Relaxed structures: RbAlF4

In RbAlF4, every Al atom was replaced by B, Sc or Tl. Each began in the structure of RbAlF4, and the atoms and the lattice relaxed within its symmetry.

RbAlF4 (P4/mbm), relaxed in LDA (Quantum ESPRESSO):
{"group": "P4/mbm", "cell": {"a": 5.019, "c": 6.157}, "sites": [["Al", "2a", 0, 0, 0], ["F", "4e", 0, 0, 0.2858], ["F", "4g", 0.1954, 0.6954, 0], ["Rb", "2c", 0, 0.5, 0.5]]}

RbBF4 (P4/mbm), unstable to distortion according to a learned potential, relaxed in LDA (Quantum ESPRESSO) (doubtful: it relaxed to a cell whose proportions differ from the given one's by over 8%):
{"group": "P4/mbm", "cell": {"a": 4.998, "c": 5.26}, "sites": [["B", "2a", 0, 0, 0], ["F", "4e", 0, 0, 0.2673], ["F", "4g", 0.2094, 0.7094, 0], ["Rb", "2c", 0, 0.5, 0.5]]}

RbScF4 (P4/mbm), unstable to distortion according to a learned potential, relaxed in LDA (Quantum ESPRESSO):
{"group": "P4/mbm", "cell": {"a": 5.378, "c": 6.483}, "sites": [["F", "4e", 0, 0, 0.3015], ["F", "4g", 0.1722, 0.6722, 0], ["Rb", "2c", 0, 0.5, 0.5], ["Sc", "2a", 0, 0, 0]]}

RbTlF4 (P4/mbm), unstable to distortion according to a learned potential, relaxed in LDA (Quantum ESPRESSO):
{"group": "P4/mbm", "cell": {"a": 5.717, "c": 6.568}, "sites": [["F", "4e", 0, 0, 0.3169], ["F", "4g", 0.155, 0.655, 0], ["Rb", "2c", 0, 0.5, 0.5], ["Tl", "2a", 0, 0, 0]]}

RbScF4 (P4/mbm), held on the lattice of RbAlF4, relaxed in PBE (VASP):
{"group": "P4/mbm", "cell": {"a": 5.215, "c": 6.415}, "sites": [["F", "4e", 0, 0, 0.3069], ["F", "4g", 0.1579, 0.6579, 0], ["Rb", "2c", 0, 0.5, 0.5], ["Sc", "2a", 0, 0, 0]]}

RbScF4 (P4/mbm), held on the lattice of RbAlF4, relaxed in LDA (Quantum ESPRESSO):
{"group": "P4/mbm", "cell": {"a": 5.019, "c": 6.156}, "sites": [["F", "4e", 0, 0, 0.3118], ["F", "4g", 0.1529, 0.6529, 0], ["Rb", "2c", 0, 0.5, 0.5], ["Sc", "2a", 0, 0, 0]]}
